Relaxed structures: TiW3

In TiW3, every Ti atom was replaced by Mo or Ta. Each began in the structure of TiW3, and the atoms and the lattice relaxed within its symmetry.

TiW3 (P2/m), relaxed in r2SCAN (our DFT code):
{"group": "P2/m", "cell": {"a": 2.77, "b": 4.465, "c": 5.218, "beta": 100.56}, "sites": [["Ti", "1e", 0.5, 0.5, 0], ["W", "1f", 0, 0.5, 0.5], ["W", "2m", 0.2391, 0, 0.2484]]}

TiW3 (P2/m), relaxed in PBEsol (our DFT code):
{"group": "P2/m", "cell": {"a": 2.75, "b": 4.433, "c": 5.195, "beta": 100.36}, "sites": [["Ti", "1e", 0.5, 0.5, 0], ["W", "1f", 0, 0.5, 0.5], ["W", "2m", 0.2424, 0, 0.2484]]}

TiW3 (P2/m), relaxed in rMS-RPBEl (VASP):
{"group": "P2/m", "cell": {"a": 2.768, "b": 4.453, "c": 5.212, "beta": 100.51}, "sites": [["Ti", "1e", 0.5, 0.5, 0], ["W", "1f", 0, 0.5, 0.5], ["W", "2m", 0.2405, 0, 0.2489]]}

TiW3 (P2/m), relaxed in r2SCAN+D3(BJ)-ATM (our DFT code):
{"group": "P2/m", "cell": {"a": 2.763, "b": 4.454, "c": 5.208, "beta": 100.52}, "sites": [["Ti", "1e", 0.5, 0.5, 0], ["W", "1f", 0, 0.5, 0.5], ["W", "2m", 0.2395, 0, 0.2484]]}

TiW3 (P2/m), relaxed in optB88-vdW (CP2K):
{"group": "P2/m", "cell": {"a": 2.772, "b": 4.477, "c": 5.245, "beta": 100.31}, "sites": [["Ti", "1e", 0.5, 0.5, 0], ["W", "1f", 0, 0.5, 0.5], ["W", "2m", 0.2415, 0, 0.2482]]}

MoW3 (P2/m), relaxed in r2SCAN (our DFT code):
{"group": "P2/m", "cell": {"a": 2.742, "b": 4.474, "c": 5.249, "beta": 100.01}, "sites": [["Mo", "1e", 0.5, 0.5, 0], ["W", "1f", 0, 0.5, 0.5], ["W", "2m", 0.2519, 0, 0.2501]]}

MoW3 (P2/m), relaxed in rMS-RPBEl (VASP):
{"group": "P2/m", "cell": {"a": 2.736, "b": 4.467, "c": 5.24, "beta": 100.02}, "sites": [["Mo", "1e", 0.5, 0.5, 0], ["W", "1f", 0, 0.5, 0.5], ["W", "2m", 0.2518, 0, 0.2501]]}

MoW3 (P2/m), relaxed in r2SCAN+D3(BJ)-ATM (our DFT code):
{"group": "P2/m", "cell": {"a": 2.737, "b": 4.465, "c": 5.238, "beta": 100.03}, "sites": [["Mo", "1e", 0.5, 0.5, 0], ["W", "1f", 0, 0.5, 0.5], ["W", "2m", 0.252, 0, 0.2501]]}

MoW3 (P2/m), relaxed in optB88-vdW (CP2K):
{"group": "P2/m", "cell": {"a": 2.753, "b": 4.496, "c": 5.275, "beta": 100.03}, "sites": [["Mo", "1e", 0.5, 0.5, 0], ["W", "1f", 0, 0.5, 0.5], ["W", "2m", 0.2516, 0, 0.2505]]}

TaW3 (P2/m), relaxed in r2SCAN (our DFT code):
{"group": "P2/m", "cell": {"a": 2.771, "b": 4.515, "c": 5.296, "beta": 100.17}, "sites": [["Ta", "1e", 0.5, 0.5, 0], ["W", "1f", 0, 0.5, 0.5], ["W", "2m", 0.2449, 0, 0.2514]]}

TaW3 (P2/m), relaxed in rMS-RPBEl (VASP):
{"group": "P2/m", "cell": {"a": 2.765, "b": 4.506, "c": 5.284, "beta": 100.19}, "sites": [["Ta", "1e", 0.5, 0.5, 0], ["W", "1f", 0, 0.5, 0.5], ["W", "2m", 0.2458, 0, 0.2514]]}

TaW3 (P2/m), relaxed in r2SCAN+D3(BJ)-ATM (our DFT code):
{"group": "P2/m", "cell": {"a": 2.766, "b": 4.506, "c": 5.284, "beta": 100.15}, "sites": [["Ta", "1e", 0.5, 0.5, 0], ["W", "1f", 0, 0.5, 0.5], ["W", "2m", 0.245, 0, 0.2514]]}

TaW3 (P2/m), relaxed in optB88-vdW (CP2K):
{"group": "P2/m", "cell": {"a": 2.784, "b": 4.532, "c": 5.316, "beta": 100.16}, "sites": [["Ta", "1e", 0.5, 0.5, 0], ["W", "1f", 0, 0.5, 0.5], ["W", "2m", 0.2452, 0, 0.2513]]}

MoW3 (P2/m), held on the lattice of TiW3, relaxed in r2SCAN (our DFT code):
{"group": "P2/m", "cell": {"a": 2.77, "b": 4.465, "c": 5.218, "beta": 100.56}, "sites": [["Mo", "1e", 0.5, 0.5, 0], ["W", "1f", 0, 0.5, 0.5], ["W", "2m", 0.2518, 0, 0.2501]]}

MoW3 (P2/m), held on the lattice of TiW3, relaxed in PBEsol (our DFT code):
{"group": "P2/m", "cell": {"a": 2.75, "b": 4.433, "c": 5.195, "beta": 100.36}, "sites": [["Mo", "1e", 0.5, 0.5, 0], ["W", "1f", 0, 0.5, 0.5], ["W", "2m", 0.2515, 0, 0.2499]]}

MoW3 (P2/m), held on the lattice of TiW3, relaxed in rMS-RPBEl (VASP):
{"group": "P2/m", "cell": {"a": 2.769, "b": 4.453, "c": 5.212, "beta": 100.51}, "sites": [["Mo", "1e", 0.5, 0.5, 0], ["W", "1f", 0, 0.5, 0.5], ["W", "2m", 0.2516, 0, 0.2501]]}

MoW3 (P2/m), held on the lattice of TiW3, relaxed in r2SCAN+D3(BJ)-ATM (our DFT code):
{"group": "P2/m", "cell": {"a": 2.763, "b": 4.453, "c": 5.207, "beta": 100.52}, "sites": [["Mo", "1e", 0.5, 0.5, 0], ["W", "1f", 0, 0.5, 0.5], ["W", "2m", 0.2518, 0, 0.2501]]}

MoW3 (P2/m), held on the lattice of TiW3, relaxed in optB88-vdW (CP2K):
{"group": "P2/m", "cell": {"a": 2.772, "b": 4.477, "c": 5.245, "beta": 100.32}, "sites": [["Mo", "1e", 0.5, 0.5, 0], ["W", "1f", 0, 0.5, 0.5], ["W", "2m", 0.2514, 0, 0.2505]]}
